Crystal record: Cu4Zn3Al (I4/mmm)

Cu4Zn3Al was derived from Pt4Zn3Al (I4/mmm) by replacing Pt by Cu.

Method
Structure relaxed by r2SCAN in our DFT code. Relaxed separately: the hybrid HSE06 (our DFT code), PBEsol (our DFT code) and LDA (VASP).

Computing times, on virtual CPUs of a shared AMD EPYC server
Method | k-points | One run
r2SCAN (our DFT code) | 9×9×9 | 71 s on 1 CPU
PBEsol (our DFT code) | 9×9×9 | 34 s on 1 CPU
LDA (VASP) | 9×9×9 | not given
r2SCAN (our DFT code, second run) | 9×9×9 | 34 s on 1 CPU
HSE06 (our DFT code) | 7×7×7 | 34 s on 6 CPUs
One run is the wall time to compute the 8-atom cell from scratch, at fixed geometry with those k-points, plus any analysis of its bands, orbitals and charges, which differs between methods.

HSE06 tends to make a metal's bands too wide and its moments too large, so a GGA is often nearer to measurement. The density of states is a broadened average over interpolated bands, and can be 20% or more from the value at the Fermi level itself.

Structure
The crystal is tetragonal (I4/mmm). Its primitive cell in fractional coordinates:
a, b, c = 4.109, 4.109, 6.611 Å; α, β, γ = 108.1°, 71.9°, 90°
Al 0.5 0.5 0
Zn 0 0 0
Zn 0.25 0.75 0.5001
Zn 0.75 0.25 0.4999
Cu 0.6251 0.8749 0.7498
Cu 0.3749 0.1251 0.2502
Cu 0.1251 0.3749 0.7498
Cu 0.8749 0.6251 0.2502

Properties
Property | r2SCAN | HSE06 | PBEsol | LDA
Formation energy (eV/atom) | −0.149 | −0.160 | −0.142 | −0.147
Volume per atom (Å³) | 12.53 | 13.03 | 12.42 | 12.04
Bulk modulus (GPa) | n/a | 114 | 137 | n/a
Density of states at E_F (states/eV per atom) | 0.20 | 0.17 | 0.21 | 0.21
Shear modulus (GPa) | n/a | 48 | 40 | n/a
Debye temperature from elasticity (K) | n/a | 357 | 326 | n/a
Highest phonon at Γ (cm⁻¹) | 295 | 276 | 292 | n/a

It has no band gap in r2SCAN. It has none in HSE06 either. The machine-learned potential SevenNet-l3i5 has no result, as it relaxes the crystal to another structure.

Stability
At 0 K, r2SCAN finds no imaginary vibration at the zone centre.